Relaxed structures: Mo2SeTe3

Shear strain was applied to Mo2SeTe3 between [001] and [010]. The strain is the decrease of the right angle between them, in hundredths of a radian. Indices refer to the conventional cell of the ordered crystal (P21/m). Only the atoms relaxed in the strained cells.

Mo2SeTe3 (P21/m), +1.12% shear strain between [001] and [010], relaxed in r2SCAN+D3(BJ) (VASP):
{"group": "P-1", "cell": {"a": 3.415, "b": 6.294, "c": 13.902, "alpha": 82.63, "beta": 89.36, "gamma": 89.92}, "sites": [["Mo", "2i", 0.2498, 0.8204, 0.0081], ["Mo", "2i", 0.25, 0.3199, 0.4936], ["Se", "2i", 0.2561, 0.1139, 0.8667], ["Te", "2i", 0.2444, 0.5379, 0.649], ["Te", "2i", 0.246, 0.3978, 0.1078], ["Te", "2i", 0.2543, 0.9612, 0.3913]]}

Mo2SeTe3 (P21/m), +1.12% shear strain between [001] and [010], relaxed in rev-vdW-DF2 (VASP):
{"group": "P-1", "cell": {"a": 3.401, "b": 6.319, "c": 13.875, "alpha": 82.62, "beta": 89.36, "gamma": 89.92}, "sites": [["Mo", "2i", 0.2497, 0.8204, 0.0083], ["Mo", "2i", 0.2502, 0.3198, 0.4936], ["Se", "2i", 0.2563, 0.1125, 0.8648], ["Te", "2i", 0.2443, 0.5362, 0.6508], ["Te", "2i", 0.2462, 0.3986, 0.1086], ["Te", "2i", 0.2543, 0.9621, 0.3901]]}

Mo2SeTe3 (P21/m), +2.25% shear strain between [001] and [010], relaxed in r2SCAN+D3(BJ) (VASP):
{"group": "P-1", "cell": {"a": 3.415, "b": 6.294, "c": 13.903, "alpha": 82.63, "beta": 88.71, "gamma": 89.83}, "sites": [["Mo", "2i", 0.2495, 0.8205, 0.0081], ["Mo", "2i", 0.2501, 0.3199, 0.4936], ["Se", "2i", 0.2624, 0.1139, 0.8667], ["Te", "2i", 0.2387, 0.5378, 0.649], ["Te", "2i", 0.242, 0.3978, 0.1078], ["Te", "2i", 0.2587, 0.9612, 0.3913]]}

Mo2SeTe3 (P21/m), +2.25% shear strain between [001] and [010], relaxed in rev-vdW-DF2 (VASP):
{"group": "P-1", "cell": {"a": 3.401, "b": 6.319, "c": 13.876, "alpha": 82.62, "beta": 88.71, "gamma": 89.83}, "sites": [["Mo", "2i", 0.2494, 0.8205, 0.0083], ["Mo", "2i", 0.2501, 0.3198, 0.4936], ["Se", "2i", 0.2626, 0.1126, 0.8647], ["Te", "2i", 0.2387, 0.5361, 0.6508], ["Te", "2i", 0.2419, 0.3986, 0.1085], ["Te", "2i", 0.2587, 0.9621, 0.3901]]}

Mo2SeTe3 (P21/m), +3.38% shear strain between [001] and [010], relaxed in r2SCAN+D3(BJ) (VASP):
{"group": "P-1", "cell": {"a": 3.415, "b": 6.294, "c": 13.904, "alpha": 82.63, "beta": 88.06, "gamma": 89.75}, "sites": [["Mo", "2i", 0.2493, 0.8205, 0.0081], ["Mo", "2i", 0.2502, 0.3199, 0.4935], ["Se", "2i", 0.2686, 0.114, 0.8667], ["Te", "2i", 0.233, 0.5376, 0.649], ["Te", "2i", 0.2379, 0.3978, 0.1077], ["Te", "2i", 0.263, 0.9612, 0.3914]]}

Mo2SeTe3 (P21/m), +3.38% shear strain between [001] and [010], relaxed in rev-vdW-DF2 (VASP):
{"group": "P-1", "cell": {"a": 3.401, "b": 6.319, "c": 13.877, "alpha": 82.62, "beta": 88.06, "gamma": 89.75}, "sites": [["Mo", "2i", 0.2492, 0.8205, 0.0083], ["Mo", "2i", 0.2502, 0.3198, 0.4936], ["Se", "2i", 0.2689, 0.1127, 0.8647], ["Te", "2i", 0.2329, 0.5359, 0.6508], ["Te", "2i", 0.2378, 0.3986, 0.1085], ["Te", "2i", 0.2631, 0.9621, 0.3902]]}
